Relaxed structures from a DFT study of In on Mo's site in MoTe2 (P63/mmc)

They can include metastable forms and reference structures, such as a clean host or a free molecule. Learned potentials proposed many of the starting structures, and made any amorphous part.

A periodic cell (InMo17Te36, net moment 3 μB), relaxed in HSE06:
54
Lattice="10.6266 0 0 5.3133 9.2029 0 0 0 14.1809" pbc="T T T"
Te 5.338 0.985 1.65
Te 1.945 0.874 1.721
Te 10.587 4.332 1.704
Te 8.907 7.197 1.686
Te 12.381 7.205 1.663
Te 8.755 0.957 1.848
Te 3.507 4.069 1.849
Te 7.103 4.089 1.79
Te 5.323 7.154 1.778
Mo 3.716 1.923 3.545
Mo 6.914 2.018 3.545
In 10.849 2.203 3.546
Mo 5.343 5.125 3.545
Mo 8.809 5.296 3.545
Mo 12.38 5.324 3.545
Mo 7.196 8.047 3.544
Mo 14.091 8.039 3.545
Mo 10.669 8.215 3.545
Te 8.754 0.958 5.241
Te 3.507 4.068 5.24
Te 7.103 4.089 5.299
Te 5.323 7.153 5.311
Te 1.946 0.873 5.369
Te 5.338 0.983 5.44
Te 10.588 4.332 5.386
Te 8.907 7.196 5.403
Te 12.381 7.204 5.426
Te 3.551 2.05 8.864
Te 7.096 2.05 8.865
Te 10.636 2.051 8.863
Te 5.318 5.115 8.86
Te 8.859 5.117 8.865
Te 12.408 5.117 8.862
Te 7.089 8.181 8.865
Te 10.635 8.187 8.87
Te 14.18 8.188 8.863
Mo 1.784 1.03 10.635
Mo 5.327 1.035 10.636
Mo 8.872 1.033 10.635
Mo 3.555 4.098 10.635
Mo 7.093 4.099 10.635
Mo 10.639 4.101 10.635
Mo 5.324 7.161 10.635
Mo 8.865 7.165 10.635
Mo 12.415 7.165 10.634
Te 7.097 2.05 12.407
Te 3.55 2.05 12.407
Te 10.636 2.051 12.407
Te 5.319 5.114 12.41
Te 8.859 5.116 12.405
Te 12.408 5.117 12.405
Te 7.09 8.181 12.405
Te 10.636 8.183 12.4
Te 14.179 8.187 12.405

A periodic cell (InMo17Te36, charge -1, net moment 2 μB), relaxed in HSE06:
54
Lattice="10.6266 0 0 5.3133 9.2029 0 0 0 14.1809" pbc="T T T"
Te 1.931 0.902 1.723
Te 5.331 0.988 1.668
Te 10.602 4.305 1.718
Te 8.888 7.187 1.682
Te 12.379 7.2 1.677
Te 8.727 0.943 1.753
Te 3.499 4.064 1.845
Te 7.1 4.077 1.797
Te 5.309 7.164 1.785
Mo 3.709 1.925 3.542
Mo 6.934 1.992 3.541
In 10.698 2.11 3.542
Mo 5.331 5.123 3.542
Mo 8.811 5.29 3.542
Mo 12.378 5.322 3.541
Mo 7.192 8.056 3.541
Mo 14.076 8.07 3.542
Mo 10.644 8.201 3.542
Te 3.499 4.065 5.239
Te 8.727 0.943 5.33
Te 7.1 4.076 5.285
Te 5.31 7.164 5.299
Te 1.931 0.901 5.358
Te 5.333 0.987 5.415
Te 10.602 4.305 5.367
Te 8.889 7.187 5.401
Te 12.379 7.199 5.406
Te 3.541 2.044 8.858
Te 7.084 2.044 8.859
Te 10.626 2.045 8.863
Te 5.309 5.11 8.859
Te 8.851 5.111 8.858
Te 12.397 5.111 8.856
Te 7.08 8.178 8.859
Te 10.624 8.181 8.867
Te 14.169 8.181 8.857
Mo 1.778 1.022 10.632
Mo 5.316 1.032 10.634
Mo 8.855 1.024 10.632
Mo 3.542 4.091 10.632
Mo 7.086 4.091 10.632
Mo 10.629 4.1 10.632
Mo 5.315 7.16 10.632
Mo 8.852 7.157 10.632
Mo 12.407 7.157 10.631
Te 3.54 2.044 12.409
Te 7.086 2.043 12.408
Te 10.626 2.045 12.402
Te 5.309 5.109 12.406
Te 8.85 5.111 12.406
Te 12.398 5.111 12.406
Te 7.08 8.177 12.407
Te 10.626 8.177 12.398
Te 14.168 8.18 12.406

A periodic cell (InMo17Te36, charge -2, net moment 1 μB), relaxed in HSE06:
54
Lattice="10.6266 0 0 5.3133 9.2029 0 0 0 14.1809" pbc="T T T"
Te 1.896 0.891 1.73
Te 5.318 0.979 1.673
Te 10.576 4.295 1.715
Te 8.874 7.185 1.693
Te 12.361 7.196 1.687
Te 8.729 0.948 1.772
Te 7.088 4.065 1.816
Te 5.295 7.145 1.803
Te 3.47 4.049 1.863
Mo 6.92 1.965 3.549
Mo 3.702 1.893 3.553
In 10.702 2.121 3.551
Mo 5.311 5.103 3.552
Mo 8.81 5.284 3.551
Mo 12.342 5.312 3.551
Mo 7.182 8.044 3.552
Mo 14.045 8.064 3.554
Mo 10.622 8.205 3.551
Te 3.47 4.05 5.241
Te 8.729 0.947 5.331
Te 7.088 4.064 5.285
Te 5.296 7.144 5.303
Te 1.897 0.891 5.372
Te 5.322 0.978 5.429
Te 10.576 4.293 5.388
Te 8.875 7.183 5.41
Te 12.359 7.192 5.417
Te 3.541 2.044 8.862
Te 7.085 2.043 8.863
Te 10.627 2.046 8.87
Te 5.309 5.109 8.865
Te 8.85 5.111 8.862
Te 12.397 5.111 8.86
Te 7.079 8.177 8.862
Te 10.623 8.181 8.875
Te 14.17 8.183 8.859
Mo 1.781 1.019 10.639
Mo 5.316 1.034 10.642
Mo 8.855 1.023 10.639
Mo 3.54 4.089 10.64
Mo 7.087 4.09 10.64
Mo 10.628 4.104 10.64
Mo 5.314 7.16 10.64
Mo 8.848 7.156 10.639
Mo 12.409 7.157 10.638
Te 3.539 2.043 12.419
Te 7.087 2.042 12.42
Te 10.627 2.045 12.409
Te 5.309 5.108 12.415
Te 8.849 5.111 12.417
Te 12.398 5.112 12.417
Te 7.08 8.177 12.418
Te 10.626 8.176 12.405
Te 14.169 8.181 12.416

A periodic cell (InMo17Te36, charge -3), relaxed in HSE06:
54
Lattice="10.6266 0 0 5.3133 9.2029 0 0 0 14.1809" pbc="T T T"
Te 1.897 0.902 1.73
Te 5.313 0.992 1.698
Te 10.589 4.277 1.721
Te 8.868 7.173 1.749
Te 12.372 7.184 1.709
Te 8.719 0.941 1.779
Te 3.483 4.057 1.842
Te 7.074 4.09 1.802
Te 5.305 7.141 1.8
Mo 6.915 2.02 3.55
Mo 3.664 1.94 3.553
In 10.686 2.1 3.553
Mo 5.297 5.102 3.552
Mo 8.816 5.224 3.551
Mo 12.362 5.269 3.551
Mo 14.077 8.044 3.556
Mo 7.145 8.083 3.553
Mo 10.636 8.194 3.552
Te 8.719 0.939 5.327
Te 3.483 4.06 5.262
Te 7.075 4.089 5.297
Te 5.306 7.138 5.31
Te 1.901 0.9 5.375
Te 5.317 0.992 5.405
Te 10.588 4.273 5.382
Te 8.869 7.172 5.356
Te 12.37 7.18 5.397
Te 3.541 2.044 8.858
Te 7.086 2.043 8.859
Te 10.627 2.047 8.869
Te 5.31 5.11 8.86
Te 8.851 5.112 8.858
Te 12.396 5.111 8.857
Te 7.08 8.175 8.857
Te 10.624 8.181 8.872
Te 14.17 8.183 8.854
Mo 1.784 1.017 10.637
Mo 5.316 1.037 10.641
Mo 8.853 1.021 10.638
Mo 3.539 4.089 10.639
Mo 7.088 4.09 10.639
Mo 10.627 4.107 10.641
Mo 5.314 7.162 10.639
Mo 8.848 7.155 10.639
Mo 12.411 7.156 10.636
Te 3.538 2.043 12.421
Te 7.088 2.043 12.422
Te 10.627 2.045 12.408
Te 5.31 5.109 12.417
Te 8.848 5.112 12.421
Te 12.398 5.112 12.419
Te 7.081 8.178 12.419
Te 10.626 8.178 12.406
Te 14.168 8.182 12.418

A periodic cell (InMo17Te36, charge +3), relaxed in HSE06:
54
Lattice="10.6266 0 0 5.3133 9.2029 0 0 0 14.1809" pbc="T T T"
Te 5.333 0.979 1.612
Te 8.937 7.207 1.639
Te 12.373 7.2 1.608
Te 1.969 0.817 1.71
Te 10.561 4.376 1.712
Te 3.497 4.064 1.826
Te 7.097 4.098 1.786
Te 5.324 7.157 1.778
Te 8.761 0.956 1.998
Mo 3.746 1.927 3.543
Mo 6.827 2.028 3.548
In 11.044 2.299 3.543
Mo 5.316 5.118 3.547
Mo 8.769 5.359 3.549
Mo 12.419 5.364 3.548
Mo 7.241 7.983 3.545
Mo 10.69 8.216 3.547
Mo 14.031 7.954 3.55
Te 8.75 0.962 5.104
Te 3.499 4.058 5.266
Te 7.096 4.098 5.311
Te 5.327 7.156 5.317
Te 1.961 0.82 5.375
Te 10.561 4.375 5.384
Te 5.324 0.979 5.481
Te 8.936 7.207 5.454
Te 12.371 7.2 5.488
Te 7.097 2.047 8.861
Te 10.627 2.047 8.858
Te 3.547 2.051 8.868
Te 5.313 5.114 8.858
Te 8.85 5.115 8.868
Te 12.407 5.118 8.867
Te 7.082 8.178 8.869
Te 10.633 8.187 8.876
Te 14.177 8.192 8.86
Mo 1.773 1.034 10.634
Mo 5.331 1.036 10.631
Mo 8.866 1.029 10.633
Mo 3.554 4.098 10.633
Mo 7.087 4.095 10.633
Mo 10.637 4.091 10.631
Mo 5.318 7.159 10.632
Mo 8.861 7.163 10.632
Mo 12.416 7.17 10.634
Te 3.55 2.049 12.399
Te 7.098 2.045 12.405
Te 10.628 2.046 12.407
Te 5.315 5.111 12.408
Te 8.852 5.112 12.396
Te 12.406 5.114 12.398
Te 7.084 8.173 12.396
Te 10.635 8.182 12.389
Te 14.177 8.188 12.405

A periodic cell (InMo17Te36, charge -1), relaxed in HSE06:
54
Lattice="10.6266 0 0 5.3133 9.2029 0 0 0 14.1809" pbc="T T T"
Te 8.888 7.182 1.632
Te 1.946 0.836 1.701
Te 5.321 0.993 1.698
Te 10.551 4.342 1.704
Te 12.376 7.189 1.706
Te 8.79 0.983 1.805
Te 3.508 4.073 1.837
Te 7.091 4.08 1.778
Te 5.305 7.164 1.78
Mo 3.667 1.95 3.541
Mo 6.945 2.014 3.539
In 10.899 2.206 3.543
Mo 5.348 5.128 3.541
Mo 8.732 5.336 3.542
Mo 12.373 5.268 3.54
Mo 7.21 7.965 3.539
Mo 14.08 8.079 3.544
Mo 10.604 8.174 3.541
Te 3.508 4.073 5.244
Te 8.785 0.981 5.282
Te 7.092 4.078 5.301
Te 5.307 7.163 5.304
Te 1.947 0.834 5.378
Te 5.323 0.993 5.383
Te 10.551 4.342 5.38
Te 8.888 7.182 5.449
Te 12.374 7.186 5.376
Te 3.539 2.042 8.858
Te 7.082 2.04 8.859
Te 10.625 2.044 8.862
Te 5.303 5.107 8.859
Te 8.845 5.108 8.861
Te 12.394 5.11 8.856
Te 7.074 8.174 8.863
Te 10.62 8.181 8.869
Te 14.165 8.183 8.854
Mo 1.777 1.021 10.633
Mo 5.313 1.031 10.635
Mo 8.855 1.024 10.633
Mo 3.537 4.088 10.633
Mo 7.08 4.088 10.633
Mo 10.626 4.099 10.633
Mo 5.307 7.157 10.633
Mo 8.848 7.155 10.633
Mo 12.404 7.157 10.63
Te 3.537 2.043 12.411
Te 7.085 2.04 12.411
Te 10.625 2.044 12.404
Te 5.303 5.106 12.407
Te 8.844 5.107 12.403
Te 12.394 5.111 12.407
Te 7.075 8.174 12.404
Te 10.623 8.175 12.397
Te 14.164 8.181 12.408

A periodic cell (InMo17Te36, charge +1), relaxed in HSE06:
54
Lattice="10.6266 0 0 5.3133 9.2029 0 0 0 14.1809" pbc="T T T"
Te 8.901 7.189 1.642
Te 1.949 0.781 1.685
Te 5.302 0.984 1.674
Te 10.507 4.375 1.675
Te 12.355 7.175 1.687
Te 3.537 4.091 1.839
Te 7.088 4.089 1.764
Te 5.318 7.148 1.758
Te 8.876 1.026 2.061
Mo 3.658 1.955 3.545
Mo 6.888 2.06 3.55
In 11.308 2.45 3.542
Mo 5.378 5.143 3.546
Mo 8.723 5.337 3.547
Mo 12.37 5.255 3.545
Mo 7.208 7.947 3.544
Mo 14.098 7.998 3.545
Mo 10.613 8.184 3.546
Te 8.869 1.029 5.036
Te 3.535 4.09 5.251
Te 7.089 4.091 5.33
Te 5.318 7.148 5.333
Te 1.946 0.78 5.402
Te 5.294 0.981 5.418
Te 10.509 4.37 5.416
Te 8.9 7.188 5.449
Te 12.357 7.174 5.405
Te 3.543 2.048 8.865
Te 7.09 2.041 8.864
Te 10.626 2.046 8.86
Te 5.308 5.11 8.858
Te 8.847 5.112 8.871
Te 12.401 5.112 8.863
Te 7.077 8.175 8.871
Te 10.628 8.184 8.869
Te 14.17 8.188 8.861
Mo 1.772 1.03 10.634
Mo 5.32 1.03 10.635
Mo 8.867 1.03 10.634
Mo 3.547 4.095 10.634
Mo 7.08 4.091 10.634
Mo 10.632 4.092 10.634
Mo 5.311 7.155 10.634
Mo 8.859 7.162 10.634
Mo 12.406 7.162 10.633
Te 3.543 2.047 12.405
Te 7.092 2.041 12.406
Te 10.627 2.045 12.408
Te 5.309 5.109 12.41
Te 8.847 5.11 12.397
Te 12.401 5.112 12.403
Te 7.079 8.174 12.397
Te 10.63 8.179 12.398
Te 14.169 8.186 12.404

A periodic cell (InMo17Te36, net moment 1 μB), relaxed in HSE06:
54
Lattice="10.6266 0 0 5.3133 9.2029 0 0 0 14.1809" pbc="T T T"
Te 8.898 7.189 1.631
Te 1.947 0.795 1.684
Te 5.313 0.992 1.694
Te 10.52 4.369 1.679
Te 12.37 7.182 1.704
Te 3.53 4.085 1.831
Te 7.098 4.083 1.78
Te 5.316 7.16 1.776
Te 8.859 1.018 1.921
Mo 3.648 1.962 3.544
Mo 6.933 2.02 3.547
In 11.18 2.374 3.541
Mo 5.358 5.133 3.545
Mo 12.375 5.242 3.543
Mo 8.738 5.346 3.545
Mo 7.221 7.958 3.544
Mo 14.087 8.055 3.548
Mo 10.605 8.177 3.545
Te 8.849 1.013 5.182
Te 3.529 4.085 5.257
Te 7.098 4.084 5.31
Te 5.317 7.158 5.316
Te 1.944 0.796 5.401
Te 5.31 0.99 5.397
Te 10.519 4.363 5.407
Te 12.369 7.177 5.387
Te 8.897 7.189 5.458
Te 3.546 2.047 8.863
Te 7.091 2.044 8.863
Te 10.632 2.049 8.861
Te 5.31 5.111 8.859
Te 8.851 5.113 8.868
Te 12.402 5.114 8.861
Te 7.08 8.177 8.868
Te 10.629 8.184 8.869
Te 14.173 8.187 8.861
Mo 1.779 1.029 10.635
Mo 5.321 1.032 10.636
Mo 8.868 1.031 10.634
Mo 3.548 4.095 10.634
Mo 7.084 4.093 10.634
Mo 10.635 4.098 10.634
Mo 5.315 7.157 10.634
Mo 8.86 7.162 10.634
Mo 12.409 7.163 10.633
Te 3.545 2.048 12.408
Te 7.093 2.044 12.408
Te 10.632 2.049 12.408
Te 5.311 5.11 12.41
Te 8.851 5.112 12.4
Te 12.403 5.115 12.406
Te 7.082 8.177 12.401
Te 10.632 8.181 12.4
Te 14.172 8.186 12.406

A periodic cell (InMo17Te36, charge +2, net moment 1 μB), relaxed in DD-RSH-CAM:
54
Lattice="10.6266 0 0 5.3133 9.2029 0 0 0 14.1809" pbc="T T T"
Te 5.289 0.974 1.613
Te 8.87 7.192 1.597
Te 12.325 7.186 1.609
Te 1.914 0.842 1.708
Te 7.063 4.085 1.75
Te 10.531 4.347 1.706
Te 5.283 7.161 1.74
Te 8.709 0.946 1.795
Te 3.461 4.06 1.788
Mo 3.692 1.945 3.517
Mo 6.86 2.007 3.512
Mo 5.287 5.118 3.512
Mo 8.713 5.346 3.52
Mo 12.384 5.329 3.521
Mo 7.187 7.973 3.518
Mo 14.014 8.022 3.505
Mo 10.61 8.19 3.519
In 10.8 2.18 3.569
Te 8.693 0.945 5.231
Te 3.469 4.065 5.247
Te 7.058 4.082 5.279
Te 5.275 7.16 5.283
Te 1.943 0.824 5.36
Te 5.294 0.978 5.419
Te 10.538 4.382 5.363
Te 8.874 7.19 5.438
Te 12.34 7.203 5.421
Te 10.622 2.046 8.845
Te 5.306 5.112 8.845
Te 12.398 5.114 8.85
Te 3.539 2.048 8.852
Te 7.083 2.046 8.851
Te 8.842 5.113 8.854
Te 7.074 8.175 8.854
Te 10.623 8.185 8.86
Te 14.168 8.185 8.85
Mo 1.768 1.029 10.624
Mo 5.317 1.034 10.625
Mo 8.86 1.03 10.625
Mo 3.546 4.097 10.624
Mo 7.078 4.096 10.626
Mo 10.627 4.093 10.621
Mo 5.31 7.156 10.626
Mo 8.852 7.161 10.625
Mo 12.406 7.163 10.624
Te 3.538 2.047 12.398
Te 7.085 2.045 12.4
Te 10.624 2.047 12.4
Te 5.305 5.109 12.405
Te 8.847 5.111 12.395
Te 12.395 5.112 12.396
Te 7.075 8.176 12.396
Te 10.626 8.18 12.388
Te 14.166 8.182 12.4

A periodic cell (InMo17Te36, charge +1, net moment 2 μB), relaxed in DD-RSH-CAM:
54
Lattice="10.6266 0 0 5.3133 9.2029 0 0 0 14.1809" pbc="T T T"
Te 8.896 7.189 1.629
Te 1.943 0.834 1.702
Te 5.32 0.982 1.659
Te 10.552 4.363 1.69
Te 12.367 7.196 1.671
Te 8.766 0.963 1.83
Te 3.506 4.076 1.829
Te 7.096 4.083 1.768
Te 5.315 7.151 1.766
Mo 3.686 1.932 3.542
Mo 6.926 2.02 3.542
In 10.868 2.212 3.543
Mo 5.35 5.121 3.542
Mo 8.746 5.336 3.545
Mo 12.379 5.292 3.542
Mo 7.212 7.99 3.539
Mo 14.087 8.046 3.544
Mo 10.622 8.183 3.542
Te 8.765 0.964 5.255
Te 3.507 4.075 5.255
Te 7.096 4.082 5.317
Te 5.317 7.151 5.318
Te 1.944 0.833 5.381
Te 5.321 0.981 5.425
Te 10.552 4.362 5.396
Te 12.366 7.192 5.414
Te 8.893 7.192 5.455
Te 3.537 2.043 8.857
Te 7.082 2.042 8.858
Te 10.624 2.043 8.855
Te 5.303 5.106 8.854
Te 8.844 5.108 8.861
Te 12.395 5.109 8.856
Te 7.074 8.173 8.861
Te 10.622 8.18 8.866
Te 14.166 8.181 8.857
Mo 1.77 1.024 10.632
Mo 5.314 1.029 10.632
Mo 8.86 1.026 10.632
Mo 3.541 4.091 10.632
Mo 7.078 4.091 10.632
Mo 10.627 4.092 10.631
Mo 5.309 7.153 10.632
Mo 8.851 7.157 10.631
Mo 12.403 7.157 10.631
Te 3.537 2.043 12.408
Te 7.084 2.041 12.407
Te 10.624 2.043 12.408
Te 5.304 5.106 12.411
Te 8.844 5.107 12.402
Te 12.395 5.109 12.406
Te 7.075 8.172 12.403
Te 10.624 8.176 12.397
Te 14.165 8.179 12.405

A periodic cell (InMo17Te36, net moment 3 μB), relaxed in DD-RSH-CAM:
54
Lattice="10.6266 0 0 5.3133 9.2029 0 0 0 14.1809" pbc="T T T"
Te 5.339 0.984 1.64
Te 1.949 0.872 1.707
Te 10.587 4.338 1.689
Te 8.906 7.196 1.679
Te 12.38 7.207 1.652
Te 8.753 0.955 1.835
Te 3.506 4.068 1.849
Te 7.103 4.087 1.785
Te 5.321 7.156 1.773
Mo 3.718 1.918 3.545
Mo 6.917 2.014 3.545
In 10.848 2.203 3.546
Mo 5.346 5.127 3.545
Mo 8.812 5.296 3.545
Mo 12.376 5.329 3.545
Mo 7.199 8.05 3.544
Mo 14.088 8.042 3.545
Mo 10.669 8.215 3.545
Te 3.506 4.068 5.24
Te 8.753 0.955 5.255
Te 7.104 4.087 5.304
Te 5.321 7.155 5.316
Te 1.95 0.87 5.384
Te 5.34 0.982 5.45
Te 10.588 4.338 5.401
Te 8.906 7.196 5.41
Te 12.381 7.206 5.436
Te 3.551 2.05 8.86
Te 7.096 2.05 8.861
Te 10.636 2.051 8.858
Te 5.318 5.114 8.855
Te 8.859 5.116 8.861
Te 12.408 5.116 8.858
Te 7.089 8.181 8.861
Te 10.634 8.187 8.866
Te 14.18 8.188 8.859
Mo 1.784 1.03 10.635
Mo 5.327 1.035 10.636
Mo 8.872 1.033 10.635
Mo 3.555 4.098 10.635
Mo 7.093 4.099 10.635
Mo 10.639 4.101 10.635
Mo 5.324 7.161 10.635
Mo 8.864 7.164 10.635
Mo 12.415 7.165 10.634
Te 3.55 2.05 12.412
Te 7.098 2.049 12.411
Te 10.636 2.05 12.411
Te 5.318 5.114 12.415
Te 8.858 5.116 12.409
Te 12.408 5.117 12.409
Te 7.089 8.181 12.409
Te 10.636 8.183 12.403
Te 14.179 8.186 12.409

A periodic cell (InMo17Te36, charge -1, net moment 2 μB), relaxed in DD-RSH-CAM:
54
Lattice="10.6266 0 0 5.3133 9.2029 0 0 0 14.1809" pbc="T T T"
Te 1.934 0.899 1.708
Te 8.728 0.942 1.74
Te 5.333 0.988 1.661
Te 10.601 4.31 1.703
Te 8.887 7.187 1.675
Te 12.379 7.202 1.668
Te 3.497 4.063 1.844
Te 7.099 4.075 1.791
Te 5.308 7.165 1.78
Mo 3.709 1.919 3.542
Mo 6.938 1.987 3.541
In 10.7 2.111 3.542
Mo 5.333 5.125 3.542
Mo 8.813 5.289 3.542
Mo 12.373 5.325 3.541
Mo 7.193 8.057 3.541
Mo 14.073 8.075 3.542
Mo 10.644 8.201 3.542
Te 3.497 4.064 5.24
Te 8.727 0.942 5.344
Te 7.1 4.075 5.291
Te 5.308 7.165 5.304
Te 1.934 0.898 5.373
Te 5.335 0.987 5.423
Te 10.601 4.31 5.382
Te 8.888 7.186 5.408
Te 12.379 7.2 5.415
Te 3.541 2.044 8.854
Te 7.084 2.044 8.855
Te 10.625 2.044 8.858
Te 5.309 5.11 8.855
Te 8.85 5.111 8.854
Te 12.397 5.11 8.852
Te 7.079 8.178 8.855
Te 10.624 8.181 8.864
Te 14.169 8.181 8.853
Mo 1.779 1.022 10.632
Mo 5.316 1.032 10.634
Mo 8.855 1.024 10.632
Mo 3.542 4.091 10.632
Mo 7.086 4.091 10.632
Mo 10.629 4.1 10.633
Mo 5.315 7.16 10.633
Mo 8.851 7.157 10.632
Mo 12.407 7.157 10.631
Te 3.539 2.044 12.413
Te 7.086 2.043 12.413
Te 10.625 2.045 12.406
Te 5.309 5.109 12.41
Te 8.85 5.11 12.41
Te 12.398 5.111 12.41
Te 7.08 8.177 12.411
Te 10.626 8.177 12.401
Te 14.168 8.179 12.41

A periodic cell (InMo17Te36, charge -2, net moment 1 μB), relaxed in DD-RSH-CAM:
54
Lattice="10.6266 0 0 5.3133 9.2029 0 0 0 14.1809" pbc="T T T"
Te 1.9 0.888 1.713
Te 5.319 0.979 1.667
Te 10.575 4.3 1.701
Te 8.874 7.185 1.686
Te 12.361 7.196 1.679
Te 8.728 0.948 1.76
Te 7.088 4.064 1.811
Te 5.295 7.145 1.798
Te 3.469 4.049 1.86
Mo 6.922 1.962 3.549
Mo 3.7 1.888 3.553
In 10.705 2.123 3.55
Mo 5.313 5.103 3.552
Mo 8.811 5.285 3.551
Mo 12.337 5.313 3.551
Mo 7.183 8.046 3.551
Mo 14.043 8.066 3.554
Mo 10.622 8.205 3.551
Te 3.469 4.05 5.243
Te 8.728 0.948 5.343
Te 7.089 4.063 5.289
Te 5.296 7.145 5.308
Te 1.9 0.888 5.389
Te 5.323 0.978 5.436
Te 10.575 4.298 5.402
Te 8.874 7.183 5.417
Te 12.359 7.193 5.424
Te 3.54 2.044 8.858
Te 7.085 2.042 8.859
Te 10.627 2.046 8.866
Te 5.309 5.108 8.86
Te 8.85 5.111 8.858
Te 12.397 5.11 8.856
Te 7.078 8.177 8.858
Te 10.623 8.181 8.871
Te 14.17 8.183 8.855
Mo 1.781 1.019 10.639
Mo 5.316 1.034 10.642
Mo 8.855 1.023 10.639
Mo 3.54 4.089 10.64
Mo 7.087 4.09 10.64
Mo 10.628 4.104 10.641
Mo 5.314 7.16 10.64
Mo 8.848 7.156 10.639
Mo 12.409 7.157 10.637
Te 3.538 2.043 12.424
Te 7.088 2.042 12.424
Te 10.627 2.045 12.413
Te 5.309 5.108 12.419
Te 8.849 5.11 12.421
Te 12.398 5.111 12.421
Te 7.079 8.177 12.422
Te 10.625 8.175 12.408
Te 14.169 8.181 12.42

A periodic cell (InMo17Te36, charge -3), relaxed in DD-RSH-CAM:
54
Lattice="10.6266 0 0 5.3133 9.2029 0 0 0 14.1809" pbc="T T T"
Te 1.903 0.898 1.717
Te 5.313 0.991 1.689
Te 10.589 4.285 1.708
Te 8.868 7.173 1.741
Te 12.372 7.186 1.7
Te 8.716 0.939 1.77
Te 3.481 4.055 1.841
Te 7.075 4.089 1.799
Te 5.305 7.142 1.798
Mo 6.913 2.017 3.549
Mo 3.666 1.935 3.554
In 10.689 2.102 3.553
Mo 5.297 5.102 3.552
Mo 8.819 5.227 3.551
Mo 12.358 5.274 3.551
Mo 14.074 8.044 3.556
Mo 7.149 8.084 3.553
Mo 10.635 8.193 3.552
Te 8.716 0.937 5.336
Te 3.479 4.059 5.263
Te 7.076 4.088 5.3
Te 5.306 7.139 5.314
Te 1.907 0.896 5.388
Te 5.318 0.991 5.414
Te 10.588 4.281 5.395
Te 8.869 7.172 5.364
Te 12.369 7.181 5.406
Te 14.17 8.183 8.85
Te 3.54 2.044 8.854
Te 7.086 2.042 8.856
Te 10.627 2.047 8.866
Te 5.31 5.11 8.855
Te 8.851 5.112 8.854
Te 12.396 5.11 8.852
Te 7.079 8.175 8.852
Te 10.624 8.181 8.869
Mo 1.784 1.017 10.636
Mo 5.315 1.037 10.641
Mo 8.852 1.021 10.638
Mo 3.539 4.089 10.639
Mo 7.088 4.09 10.638
Mo 10.627 4.108 10.641
Mo 5.314 7.161 10.639
Mo 8.847 7.154 10.639
Mo 12.411 7.155 10.636
Te 3.538 2.043 12.426
Te 7.088 2.043 12.427
Te 10.627 2.045 12.412
Te 5.31 5.109 12.422
Te 8.848 5.112 12.425
Te 12.398 5.112 12.423
Te 7.081 8.178 12.424
Te 10.626 8.177 12.409
Te 14.168 8.183 12.422

A periodic cell (InMo17Te36, charge +3), relaxed in DD-RSH-CAM:
54
Lattice="10.6266 0 0 5.3133 9.2029 0 0 0 14.1809" pbc="T T T"
Te 5.335 0.977 1.602
Te 8.941 7.21 1.635
Te 12.373 7.199 1.597
Te 1.973 0.82 1.7
Te 10.568 4.38 1.704
Te 3.498 4.064 1.821
Te 7.102 4.096 1.787
Te 5.323 7.162 1.778
Te 8.741 0.944 1.97
Mo 3.752 1.928 3.542
Mo 6.825 2.017 3.547
In 11.017 2.284 3.543
Mo 5.312 5.117 3.548
Mo 8.779 5.363 3.549
Mo 12.426 5.37 3.55
Mo 7.249 7.991 3.545
Mo 10.694 8.217 3.547
Mo 14.02 7.959 3.551
Te 8.729 0.95 5.135
Te 3.499 4.056 5.272
Te 7.1 4.095 5.31
Te 5.327 7.162 5.316
Te 1.965 0.823 5.384
Te 10.567 4.378 5.392
Te 5.324 0.979 5.491
Te 8.94 7.209 5.459
Te 12.371 7.203 5.5
Te 5.314 5.114 8.849
Te 7.097 2.048 8.856
Te 10.627 2.047 8.852
Te 3.547 2.052 8.865
Te 8.848 5.114 8.864
Te 12.409 5.118 8.863
Te 7.081 8.178 8.864
Te 10.632 8.188 8.873
Te 14.177 8.193 8.854
Mo 1.772 1.037 10.634
Mo 5.334 1.036 10.632
Mo 8.865 1.028 10.633
Mo 3.557 4.1 10.633
Mo 7.085 4.097 10.635
Mo 10.638 4.089 10.63
Mo 5.319 7.157 10.63
Mo 8.86 7.162 10.631
Mo 12.418 7.172 10.633
Te 3.551 2.05 12.403
Te 7.099 2.045 12.411
Te 10.628 2.046 12.413
Te 5.316 5.111 12.416
Te 8.852 5.111 12.4
Te 12.407 5.114 12.4
Te 7.083 8.172 12.399
Te 10.635 8.181 12.391
Te 14.178 8.187 12.41

A periodic cell (InMo17Te36, charge -1), relaxed in DD-RSH-CAM:
54
Lattice="10.6266 0 0 5.3133 9.2029 0 0 0 14.1809" pbc="T T T"
Te 8.888 7.182 1.626
Te 1.951 0.83 1.685
Te 5.325 0.993 1.69
Te 10.549 4.349 1.688
Te 12.378 7.193 1.698
Te 8.793 0.985 1.798
Te 3.502 4.07 1.837
Te 7.089 4.081 1.772
Te 5.306 7.162 1.774
Mo 3.668 1.939 3.541
Mo 6.946 2.015 3.539
In 10.904 2.209 3.543
Mo 5.346 5.127 3.541
Mo 8.731 5.333 3.542
Mo 12.364 5.273 3.539
Mo 7.208 7.966 3.539
Mo 14.082 8.079 3.544
Mo 10.606 8.175 3.541
Te 3.502 4.07 5.243
Te 8.789 0.983 5.29
Te 7.089 4.08 5.307
Te 5.307 7.161 5.31
Te 1.952 0.829 5.394
Te 5.328 0.993 5.391
Te 10.549 4.349 5.396
Te 12.376 7.189 5.384
Te 8.889 7.183 5.455
Te 14.165 8.183 8.85
Te 3.538 2.042 8.854
Te 7.081 2.04 8.855
Te 10.625 2.044 8.858
Te 5.302 5.107 8.854
Te 8.844 5.108 8.857
Te 12.394 5.109 8.852
Te 7.073 8.174 8.859
Te 10.62 8.181 8.866
Mo 1.777 1.021 10.633
Mo 5.313 1.032 10.636
Mo 8.856 1.024 10.633
Mo 3.537 4.088 10.633
Mo 7.079 4.088 10.633
Mo 10.626 4.099 10.633
Mo 5.307 7.156 10.633
Mo 8.848 7.155 10.633
Mo 12.404 7.157 10.63
Te 3.536 2.042 12.415
Te 7.085 2.04 12.415
Te 10.625 2.044 12.408
Te 5.303 5.106 12.411
Te 8.844 5.106 12.407
Te 12.394 5.111 12.411
Te 7.074 8.173 12.408
Te 10.623 8.174 12.401
Te 14.163 8.181 12.412
